Relaxed structures: Ti4Co7Ge3Si3

In Ti4Co7Ge3Si3, one Co atom in 14 (12-fold site) was replaced by Ni, Cu or Au. All runs used one cell of 34 atoms, in which the atoms and the lattice relaxed.

Ti4Co7Ge3Si3 (R3m), relaxed in PBEsol:
{"group": "R3m", "cell": {"a": 10.577, "c": 6.492}, "sites": [["Co", "3a", 0, 0, 0.0306], ["Co", "18c", 0.0001, 0.25, 0.4976], ["Ge", "9b", 0.2022, 0.1011, 0.7918], ["Si", "9b", 0.1086, 0.2172, 0.2115], ["Ti", "3a", 0, 0, 0.4722], ["Ti", "9b", 0.1704, 0.3407, 0.834]]}

Ti4Co7Ge3Si3 (R3m), relaxed in r2SCAN+rVV10:
{"group": "R3m", "cell": {"a": 10.59, "c": 6.5}, "sites": [["Co", "3a", 0, 0, 0.0307], ["Co", "18c", 0.0834, 0.4167, 0.1641], ["Ge", "9b", 0.2031, 0.1016, 0.7912], ["Si", "9b", 0.1088, 0.2176, 0.2123], ["Ti", "3a", 0, 0, 0.4721], ["Ti", "9b", 0.1704, 0.3408, 0.834]]}

Ti4Co7Ge3Si3 (R3m), relaxed in HSE06:
{"group": "R3m", "cell": {"a": 10.565, "c": 6.484}, "sites": [["Co", "3a", 0, 0, 0.0325], ["Co", "18c", 0.0837, 0.417, 0.164], ["Ge", "9b", 0.203, 0.1015, 0.7911], ["Si", "9b", 0.1094, 0.2187, 0.2124], ["Ti", "3a", 0, 0, 0.4692], ["Ti", "9b", 0.1709, 0.3418, 0.8346]]}

Ni substituting for Co (12-fold site) in Ti4Co7Ge3Si3 (R3m), 1 in 14, relaxed in r2SCAN:
34
Lattice="0.0002 -6.1397 -4.3517 5.3133 -3.0678 4.3485 -5.3044 -3.0624 4.3414" pbc="T T T"
Co 0 -6.141 -4.145
Ti 0.016 -6.16 -1.279
Ge 0.001 -8.01 0.809
Ge -1.615 -5.204 0.81
Ge 1.619 -5.2 0.811
Ti -2.71 -7.704 1.084
Ti 2.707 -7.715 1.065
Ti 0.011 -2.986 1.105
Co 0.002 -6.135 2.376
Co -2.65 -9.198 3.236
Co 2.662 -9.202 3.24
Co -3.981 -6.899 3.233
Ni 3.994 -6.902 3.244
Co -1.326 -2.3 3.242
Co 1.328 -2.295 3.246
Ti 0.007 -9.13 3.259
Ti -2.584 -4.635 3.261
Ti 2.591 -4.613 3.267
Si -1.732 -7.138 3.554
Si 1.738 -7.134 3.55
Si 0.006 -4.128 3.556
Ti 0.005 -6.133 5.239
Co -1.318 -8.437 5.414
Co 1.334 -8.434 5.411
Co -2.647 -6.131 5.409
Co 2.661 -6.136 5.412
Co -1.322 -3.833 5.411
Co 1.333 -3.835 5.416
Si 0.01 -10.27 5.718
Si -3.565 -4.064 5.725
Si 3.58 -4.069 5.734
Ge 0.013 -7.994 7.326
Ge -1.609 -5.192 7.325
Ge 1.625 -5.198 7.329

Ni substituting for Co (12-fold site) in Ti4Co7Ge3Si3 (R3m), 1 in 14, relaxed in PBEsol:
34
Lattice="0.0003 -6.1155 -4.335 5.2933 -3.0562 4.3325 -5.2847 -3.0509 4.3257" pbc="T T T"
Co 0 -6.116 -4.136
Ti 0.016 -6.135 -1.267
Ge 0.001 -7.969 0.812
Ge -1.602 -5.189 0.814
Ge 1.605 -5.185 0.814
Ti -2.698 -7.673 1.08
Ti 2.695 -7.683 1.061
Ti 0.012 -2.979 1.101
Co 0.002 -6.111 2.362
Co -2.641 -9.166 3.226
Co 2.653 -9.167 3.229
Ti 0.007 -9.098 3.246
Co -3.969 -6.873 3.225
Ni 3.979 -6.875 3.233
Ti -2.578 -4.616 3.249
Co -1.322 -2.289 3.23
Co 1.326 -2.286 3.235
Ti 2.583 -4.594 3.254
Si -1.72 -7.107 3.536
Si 1.724 -7.104 3.532
Si 0.004 -4.119 3.538
Ti 0.005 -6.109 5.226
Co -1.316 -8.403 5.397
Co 1.33 -8.401 5.393
Co -2.638 -6.11 5.392
Co 2.652 -6.114 5.392
Co -1.315 -3.818 5.393
Co 1.327 -3.819 5.397
Si 0.011 -10.237 5.691
Si -3.558 -4.045 5.698
Si 3.573 -4.049 5.705
Ge 0.014 -7.954 7.305
Ge -1.594 -5.177 7.303
Ge 1.612 -5.182 7.307

Ni substituting for Co (12-fold site) in Ti4Co7Ge3Si3 (R3m), 1 in 14, relaxed in r2SCAN+rVV10:
34
Lattice="0.0002 -6.1242 -4.3405 5.3002 -3.0602 4.3376 -5.2912 -3.0547 4.3304" pbc="T T T"
Co 0 -6.125 -4.14
Ti 0.015 -6.144 -1.269
Ge 0.001 -7.989 0.808
Ge -1.61 -5.191 0.81
Ge 1.614 -5.188 0.811
Ti -2.701 -7.684 1.08
Ti 2.699 -7.694 1.062
Ti 0.011 -2.982 1.102
Co 0.002 -6.12 2.366
Co -2.643 -9.176 3.228
Co 2.656 -9.178 3.232
Ti 0.007 -9.11 3.25
Co -3.972 -6.882 3.226
Ni 3.984 -6.885 3.236
Co -1.323 -2.294 3.234
Co 1.326 -2.29 3.239
Ti -2.581 -4.622 3.252
Ti 2.587 -4.6 3.258
Si -1.726 -7.119 3.544
Si 1.731 -7.115 3.54
Si 0.005 -4.121 3.546
Ti 0.005 -6.118 5.233
Co -1.315 -8.415 5.401
Co 1.331 -8.413 5.398
Co -2.641 -6.116 5.396
Co 2.655 -6.121 5.398
Co -1.318 -3.823 5.398
Co 1.33 -3.825 5.403
Si 0.011 -10.247 5.702
Si -3.559 -4.052 5.709
Si 3.574 -4.057 5.717
Ge 0.013 -7.973 7.309
Ge -1.603 -5.179 7.308
Ge 1.62 -5.185 7.312

Ni substituting for Co (12-fold site) in Ti4Co7Ge3Si3 (R3m), 1 in 14, relaxed in HSE06 (doubtful: the cells may differ in a second way, such as a distortion that only some of them made, so their differences needn't come from the stated change):
34
Lattice="-0.0005 -6.1296 -4.3439 5.28 -3.0501 4.3238 -5.2704 -3.0451 4.3155" pbc="T T T"
Co -0.016 -6.137 -4.108
Ti 0.01 -6.151 -1.317
Co 1.297 -8.383 -1.125
Ni -1.268 -3.826 -1.135
Ge 0.006 -7.983 0.783
Ge -1.591 -5.177 0.779
Ge 1.6 -5.173 0.803
Ti -2.68 -7.667 1.081
Ti 2.706 -7.699 1.054
Ti -0.01 -2.917 1.073
Co -0.013 -6.12 2.356
Co -2.637 -9.165 3.199
Co 2.613 -9.203 3.229
Ti 0.011 -9.067 3.226
Co -3.951 -6.871 3.187
Ti -2.535 -4.642 3.233
Co -1.342 -2.303 3.238
Ti 2.628 -4.597 3.27
Si -1.736 -7.121 3.533
Si 1.76 -7.094 3.507
Si 0.036 -4.095 3.518
Ti 0 -6.109 5.17
Co -1.296 -8.407 5.364
Co 1.32 -8.396 5.367
Co -2.633 -6.096 5.374
Co 2.625 -6.111 5.407
Co -1.309 -3.824 5.38
Co 1.311 -3.826 5.406
Si 0.017 -10.23 5.658
Si 3.527 -4.051 5.73
Si -3.531 -4.035 5.68
Ge 0.017 -7.946 7.278
Ge -1.607 -5.165 7.288
Ge 1.582 -5.193 7.31

Cu substituting for Co (12-fold site) in Ti4Co7Ge3Si3 (R3m), 1 in 14, relaxed in r2SCAN:
34
Lattice="0.0003 -6.1472 -4.3576 5.3161 -3.0701 4.3523 -5.3128 -3.0678 4.3499" pbc="T T T"
Co 0.002 -6.154 -4.154
Ti 0.017 -6.173 -1.29
Cu -1.309 -3.834 -1.1
Ge 0.003 -8.021 0.808
Ge -1.619 -5.228 0.834
Ge 1.618 -5.202 0.808
Ti -2.709 -7.72 1.088
Ti 2.711 -7.722 1.067
Ti 0.013 -2.979 1.11
Co -0.01 -6.142 2.383
Co -2.657 -9.205 3.241
Co -3.982 -6.902 3.23
Co 2.653 -9.216 3.251
Ti -0.001 -9.144 3.258
Ti -2.585 -4.641 3.273
Ti 2.589 -4.618 3.27
Co -1.335 -2.307 3.25
Co 1.324 -2.295 3.253
Si -1.738 -7.147 3.562
Si 1.71 -7.142 3.552
Si 0.008 -4.13 3.56
Ti -0.004 -6.134 5.249
Co -1.317 -8.444 5.416
Co 1.33 -8.446 5.416
Co 2.653 -6.152 5.425
Co -2.652 -6.138 5.415
Co -1.326 -3.84 5.421
Co 1.33 -3.844 5.427
Si 0.019 -10.295 5.698
Si -3.573 -4.072 5.738
Si 3.576 -4.076 5.742
Ge 0.023 -7.975 7.334
Ge -1.624 -5.2 7.341
Ge 1.62 -5.206 7.341

Cu substituting for Co (12-fold site) in Ti4Co7Ge3Si3 (R3m), 1 in 14, relaxed in PBEsol:
34
Lattice="0.0004 -6.1222 -4.3406 5.2966 -3.0584 4.3364 -5.2926 -3.0556 4.3335" pbc="T T T"
Co 0.002 -6.127 -4.144
Ti 0.019 -6.148 -1.275
Cu -1.306 -3.819 -1.095
Ge 0.002 -7.979 0.812
Ge -1.608 -5.212 0.837
Ge 1.604 -5.188 0.813
Ti -2.697 -7.689 1.083
Ti 2.696 -7.691 1.06
Ti 0.014 -2.975 1.107
Co -0.007 -6.118 2.368
Co -2.648 -9.173 3.232
Co 2.647 -9.178 3.238
Ti -0.001 -9.11 3.245
Co -3.973 -6.876 3.223
Co -1.328 -2.294 3.237
Co 1.324 -2.286 3.243
Ti -2.579 -4.62 3.26
Ti 2.58 -4.596 3.257
Si -1.726 -7.115 3.543
Si 1.697 -7.112 3.535
Si 0.006 -4.122 3.541
Ti -0.003 -6.11 5.235
Co -1.315 -8.412 5.4
Co 1.327 -8.411 5.398
Co -2.644 -6.118 5.398
Co 2.646 -6.128 5.402
Co -1.32 -3.824 5.402
Co 1.325 -3.826 5.406
Si 0.021 -10.259 5.671
Si -3.566 -4.052 5.709
Si 3.572 -4.055 5.713
Ge 0.024 -7.936 7.311
Ge -1.606 -5.184 7.317
Ge 1.609 -5.188 7.317

Cu substituting for Co (12-fold site) in Ti4Co7Ge3Si3 (R3m), 1 in 14, relaxed in r2SCAN+rVV10:
34
Lattice="0.0003 -6.1313 -4.3462 5.3032 -3.0626 4.3415 -5.2995 -3.06 4.3387" pbc="T T T"
Co 0.002 -6.137 -4.149
Ti 0.017 -6.156 -1.279
Cu -1.307 -3.825 -1.097
Ge 0.004 -7.999 0.808
Ge -1.614 -5.215 0.833
Ge 1.613 -5.19 0.808
Ti -2.7 -7.699 1.085
Ti 2.702 -7.701 1.064
Ti 0.013 -2.976 1.106
Co -0.009 -6.127 2.372
Co -2.65 -9.182 3.234
Co 2.648 -9.192 3.242
Ti -0.001 -9.123 3.249
Co -3.974 -6.885 3.223
Co -1.331 -2.3 3.242
Co 1.322 -2.29 3.245
Ti -2.581 -4.627 3.264
Ti 2.585 -4.605 3.261
Si 1.703 -7.122 3.542
Si 0.008 -4.123 3.549
Si -1.731 -7.127 3.552
Ti -0.004 -6.118 5.242
Co -1.314 -8.423 5.404
Co 1.327 -8.424 5.403
Co -2.646 -6.124 5.402
Co 2.648 -6.136 5.41
Co -1.322 -3.83 5.408
Co 1.327 -3.834 5.414
Si 0.02 -10.272 5.682
Si -3.567 -4.06 5.722
Si 3.571 -4.064 5.725
Ge 0.023 -7.954 7.317
Ge -1.618 -5.187 7.323
Ge 1.616 -5.193 7.324

Cu substituting for Co (12-fold site) in Ti4Co7Ge3Si3 (R3m), 1 in 14, relaxed in HSE06 (doubtful: the cells may differ in a second way, such as a distortion that only some of them made, so their differences needn't come from the stated change):
34
Lattice="0.0002 -6.1318 -4.3433 5.2912 -3.0598 4.3344 -5.2793 -3.0526 4.3249" pbc="T T T"
Co 0.01 -6.16 -4.122
Ti 0.013 -6.172 -1.353
Co -2.649 -6.16 -1.082
Cu -1.241 -3.822 -1.081
Ge 0.018 -7.998 0.788
Ge -1.612 -5.216 0.83
Ge 1.578 -5.164 0.781
Ti -2.685 -7.687 1.098
Ti 2.69 -7.658 1.117
Co -2.646 -3.077 1.089
Ti 0.009 -2.886 1.1
Co -0.029 -6.132 2.365
Ge 3.644 -2.136 3.016
Co -2.64 -9.167 3.21
Ti 0.017 -9.093 3.234
Co -3.939 -6.864 3.187
Ti 2.594 -4.654 3.243
Co -1.342 -2.316 3.243
Co 1.284 -2.271 3.21
Ti -2.547 -4.645 3.258
Si -1.73 -7.128 3.547
Si 1.734 -7.105 3.509
Si 0.03 -4.114 3.531
Ti 0.009 -6.112 5.198
Co -1.296 -8.411 5.376
Co 1.321 -8.422 5.38
Co -2.632 -6.108 5.386
Co -1.294 -3.837 5.406
Co 1.318 -3.844 5.411
Si 0.02 -10.263 5.649
Si 3.527 -4.057 5.722
Si -3.513 -4.045 5.698
Ge 0.033 -7.926 7.287
Ge 1.598 -5.204 7.323

Au substituting for Co (12-fold site) in Ti4Co7Ge3Si3 (R3m), 1 in 14, relaxed in r2SCAN:
34
Lattice="0.0049 -6.1655 -4.376 5.3389 -3.0779 4.3632 -5.3754 -3.0933 4.3969" pbc="T T T"
Co 0.003 -6.181 -4.159
Ti 0.049 -6.241 -1.306
Au -1.326 -3.85 -1.09
Ge -0.022 -8.052 0.821
Ge 1.635 -5.218 0.808
Ge -1.692 -5.308 0.931
Ti 2.688 -7.775 1.01
Ti -2.74 -7.782 1.113
Ti 0.033 -2.977 1.167
Co -0.027 -6.163 2.408
Co -2.702 -9.256 3.279
Co 2.631 -9.263 3.278
Ti -0.043 -9.185 3.264
Co -4.008 -6.935 3.26
Ti -2.615 -4.657 3.331
Ti 2.547 -4.582 3.293
Co -1.355 -2.316 3.275
Co 1.325 -2.307 3.268
Si -1.777 -7.182 3.6
Si 1.619 -7.191 3.603
Si -0.028 -4.145 3.597
Ti -0.045 -6.142 5.281
Co -1.346 -8.473 5.442
Co 1.301 -8.483 5.45
Co -2.7 -6.175 5.466
Co 2.623 -6.175 5.475
Co -1.356 -3.86 5.466
Co 1.313 -3.857 5.456
Si 0.033 -10.339 5.678
Si -3.605 -4.103 5.783
Si 3.569 -4.097 5.777
Ge 0.049 -7.943 7.356
Ge -1.659 -5.228 7.38
Ge 1.607 -5.222 7.382

Au substituting for Co (12-fold site) in Ti4Co7Ge3Si3 (R3m), 1 in 14, relaxed in PBEsol:
34
Lattice="0.0043 -6.1411 -4.3585 5.3183 -3.0668 4.3479 -5.3513 -3.0809 4.3783" pbc="T T T"
Co 0.002 -6.155 -4.15
Ti 0.048 -6.214 -1.293
Au -1.32 -3.835 -1.087
Ge -0.021 -8.011 0.825
Ge 1.618 -5.204 0.812
Ge -1.678 -5.291 0.931
Ti 2.676 -7.743 1.009
Ti -2.725 -7.752 1.108
Ti 0.032 -2.972 1.161
Co -0.022 -6.139 2.39
Co -3.993 -6.908 3.25
Co -2.69 -9.224 3.269
Ti -0.042 -9.152 3.25
Co 2.624 -9.228 3.266
Ti -2.605 -4.637 3.317
Ti 2.543 -4.565 3.279
Co -1.347 -2.304 3.262
Co 1.323 -2.298 3.258
Si -1.762 -7.151 3.579
Si 1.608 -7.162 3.585
Si -0.026 -4.137 3.577
Ti -0.042 -6.117 5.267
Co -1.342 -8.44 5.424
Co 1.301 -8.449 5.431
Co -2.688 -6.154 5.448
Co -1.347 -3.844 5.445
Co 1.309 -3.84 5.435
Co 2.617 -6.153 5.454
Si 0.036 -10.303 5.651
Si 3.565 -4.078 5.747
Si -3.596 -4.083 5.753
Ge 0.052 -7.906 7.331
Ge -1.64 -5.213 7.357
Ge 1.595 -5.207 7.359

Au substituting for Co (12-fold site) in Ti4Co7Ge3Si3 (R3m), 1 in 14, relaxed in r2SCAN+rVV10:
34
Lattice="0.0046 -6.15 -4.3646 5.3256 -3.0705 4.3527 -5.3602 -3.0852 4.3845" pbc="T T T"
Co 0.002 -6.165 -4.154
Ti 0.048 -6.225 -1.294
Au -1.323 -3.84 -1.088
Ge -0.021 -8.031 0.821
Ge 1.629 -5.206 0.808
Ge -1.685 -5.295 0.929
Ti 2.679 -7.754 1.008
Ti -2.729 -7.761 1.109
Ti 0.033 -2.973 1.163
Co -0.025 -6.148 2.395
Co -2.694 -9.233 3.271
Ti -0.042 -9.165 3.255
Co 2.626 -9.24 3.269
Co -3.998 -6.917 3.252
Ti -2.609 -4.644 3.321
Ti 2.546 -4.57 3.283
Co -1.351 -2.309 3.266
Co 1.322 -2.302 3.26
Si -1.769 -7.163 3.588
Si 1.613 -7.171 3.592
Si -0.027 -4.138 3.586
Ti -0.043 -6.126 5.274
Co -1.343 -8.452 5.429
Co 1.3 -8.462 5.437
Co 1.31 -3.847 5.442
Co -2.692 -6.16 5.453
Co 2.618 -6.16 5.461
Co -1.351 -3.85 5.451
Si 0.034 -10.315 5.662
Si -3.598 -4.091 5.766
Si 3.565 -4.085 5.76
Ge 0.051 -7.923 7.338
Ge -1.651 -5.216 7.362
Ge 1.603 -5.21 7.364

Au substituting for Co (12-fold site) in Ti4Co7Ge3Si3 (R3m), 1 in 14, relaxed in HSE06 (doubtful: the cells may differ in a second way, such as a distortion that only some of them made, so their differences needn't come from the stated change):
34
Lattice="0.0022 -6.0921 -4.3237 5.322 -3.0649 4.3475 -5.3946 -3.1043 4.4084" pbc="T T T"
Co -0.016 -6.127 -4.09
Ti 0.043 -6.227 -1.29
Au -1.326 -3.823 -1.053
Ge -0.031 -7.982 0.809
Ge 1.645 -5.165 0.824
Ti 2.647 -7.759 1.023
Ge -1.71 -5.276 0.95
Ti -2.748 -7.741 1.155
Ti 0.017 -2.928 1.23
Co -0.046 -6.135 2.425
Co 1.415 -2.258 3.188
Co -2.703 -9.197 3.306
Co 2.554 -9.221 3.325
Ti -0.061 -9.074 3.271
Co -4.02 -6.909 3.287
Ti 2.529 -4.51 3.337
Co -1.497 -2.334 3.29
Ti -2.599 -4.63 3.35
Si -1.807 -7.144 3.624
Si 1.618 -7.135 3.618
Si -0.03 -4.091 3.596
Ti -0.07 -6.111 5.251
Co -1.365 -8.433 5.463
Co 1.262 -8.444 5.464
Co 2.559 -6.162 5.504
Co -2.698 -6.147 5.472
Co -1.375 -3.874 5.481
Co 1.265 -3.903 5.519
Si -0.006 -10.287 5.702
Si -3.622 -4.105 5.773
Si 3.517 -4.11 5.805
Ge 0.023 -7.927 7.368
Ge -1.65 -5.232 7.393
Ge 1.504 -5.246 7.41
